Crystal record: InB2NAs2 (P3m1)

This crystal was built from InGa2NAs2 (P3m1; itself made from GaAs by substitution) by replacing Ga by B.

How was it computed?
VASP relaxed the cell in r2SCAN, with PBE PAW potentials (B, N, As, In_d), a 520 eV cutoff, Gaussian smearing of 0.1 eV. A copy was also relaxed with PBEsol (VASP) and the machine-learned potential PET-OMat-S.

Computing times, on virtual CPUs of a shared Intel Xeon server
Method | k-points | One run
r2SCAN (VASP) | 10×10×2 | 4.2 min on 2 CPUs
PBEsol (VASP) | 10×10×2 | 2.9 min on 1 CPU
OFR2 (VASP) | 10×10×2 | 2.6 min on 2 CPUs
HSE06 (VASP) | 10×10×2 | 15 min on 16 CPUs
PET-OMat-S | n/a | under 1 s on 1 CPU
One run is the wall time to compute the 12-atom cell from scratch, at fixed geometry with those k-points, plus any analysis of its bands, orbitals and charges, which differs between methods. HSE06 (VASP) takes its exact exchange from every second k-point along each axis.

An atom moved by 1.5 Å as the cell relaxed, so its bonds may not be those that it was built with. The cell's proportions changed by 49% as it relaxed. A machine-learned potential finds that this structure, once disturbed, distorts and gains at least 239 meV per atom. The density of states is a broadened average over interpolated bands, and can be 20% or more from the value at the Fermi level itself.

What does the calculation predict?
Property | r2SCAN | PBEsol | PET-OMat-S
Formation energy (eV/atom) | 0.140 | 0.122 | 0.202
Volume per atom (Å³) | 14.23 | 13.84 | 14.92
Density of states within 0.4 eV of E_F (states/eV per atom) | 0.17 | 0.18 | n/a

It has no band gap in r2SCAN. It has none in HSE06 either.

What is known of its stability?
At 0 K, PET-OMat-S finds a vibration that is very soft or unstable. In r2SCAN it is unstable against its elements.

Where are the atoms?
Trigonal, P3m1 (No. 156), with a = 2.963 Å, c = 22.448 Å
N 1b (1/3, 2/3, 0.5307), 1b (1/3, 2/3, 0.0316)
B 1a (0, 0, 0.0094), 1c (2/3, 1/3, 0.8769), 1a (0, 0, 0.5126), 1b (1/3, 2/3, 0.0999)
As 1a (0, 0, 0.9170), 1c (2/3, 1/3, 0.7865), 1a (0, 0, 0.4158), 1c (2/3, 1/3, 0.1478)
In 1b (1/3, 2/3, 0.6334), 1c (2/3, 1/3, 0.2885)